Relaxed structures: LaPt2Si2

The amount of Ge in LaPt2Si2 was varied, by putting it in place of one Si atom (4-fold site) in cells of 20 and 10 atoms. In each cell the atoms and the lattice relaxed.

Ge substituting for Si (4-fold site) in LaPt2Si2 (P4/nmm), 12.5% Ge, relaxed in PBE (VASP):
{"group": "I-42m", "cell": {"a": 6.149, "c": 19.727}, "sites": [["Ge", "2a", 0, 0, 0], ["La", "8i", 0.2496, 0.2496, 0.8777], ["Pt", "4d", 0, 0.5, 0.25], ["Pt", "4e", 0, 0, 0.2495], ["Pt", "8i", 0.2442, 0.2442, 0.5611], ["Si", "2b", 0, 0, 0.5], ["Si", "4c", 0, 0.5, 0], ["Si", "8i", 0.2492, 0.2492, 0.6863]]}

Ge substituting for Si (4-fold site) in LaPt2Si2 (P4/nmm), 25% Ge, relaxed in PBE (VASP):
10
Lattice="4.3529 0 0 0 4.3529 0 0 0 9.9223" pbc="T T T"
Pt 0 0 0
Pt 2.176 2.176 0
Si 2.176 0 1.255
La 0 2.176 2.528
Pt 2.176 0 3.704
Ge 0 0 4.961
Si 2.176 2.176 4.961
Pt 0 2.176 6.219
La 2.176 0 7.394
Si 0 2.176 8.667
